Relaxed structures: Cr5Te8

Biaxial strain was applied to Cr5Te8 in the (001) plane. Positive strain is tensile. The atoms and the rest of the lattice relaxed, so that the only stress is the imposed one.

Cr5Te8 (C2/m), -1% biaxial strain in the (001) plane, spin-polarized, relaxed in LDA:
{"group": "C2/m", "cell": {"a": 11.091, "b": 7.642, "c": 8.716, "beta": 129.46}, "sites": [["Cr", "2a", 0, 0, 0], ["Cr", "4h", 0, 0.2385, 0.5], ["Cr", "4i", 0.2408, 0, 0.9911], ["Te", "4i", 0.2074, 0.5, 0.6643], ["Te", "4i", 0.2181, 0, 0.6701], ["Te", "8j", 0.0367, 0.2568, 0.8299]]}

Cr5Te8 (C2/m), +1% biaxial strain in the (001) plane, spin-polarized, relaxed in LDA:
{"group": "C2/m", "cell": {"a": 11.315, "b": 7.796, "c": 8.694, "beta": 130.26}, "sites": [["Cr", "2a", 0, 0, 0], ["Cr", "4h", 0, 0.2622, 0.5], ["Cr", "4i", 0.2486, 0.5, 0.9903], ["Te", "4i", 0.0415, 0, 0.3372], ["Te", "4i", 0.0484, 0.5, 0.333], ["Te", "8j", 0.2064, 0.2544, 0.1676]]}

Cr5Te8 (C2/m), +2% biaxial strain in the (001) plane, spin-polarized, relaxed in LDA:
{"group": "C2/m", "cell": {"a": 11.427, "b": 7.873, "c": 8.682, "beta": 130.61}, "sites": [["Cr", "2a", 0, 0, 0], ["Cr", "4h", 0, 0.2625, 0.5], ["Cr", "4i", 0.2479, 0.5, 0.9902], ["Te", "4i", 0.0407, 0, 0.338], ["Te", "4i", 0.0483, 0.5, 0.3342], ["Te", "8j", 0.2064, 0.253, 0.1665]]}

Cr5Te8 (C2/m), +2% biaxial strain in the (001) plane, other dimensions held, spin-polarized, relaxed in LDA:
{"group": "C2/m", "cell": {"a": 11.427, "b": 7.873, "c": 8.778, "beta": 130.45}, "sites": [["Cr", "2a", 0, 0, 0], ["Cr", "4h", 0, 0.2619, 0.5], ["Cr", "4i", 0.2479, 0.5, 0.9903], ["Te", "4i", 0.0396, 0, 0.336], ["Te", "4i", 0.047, 0.5, 0.3343], ["Te", "8j", 0.2071, 0.2531, 0.1665]]}
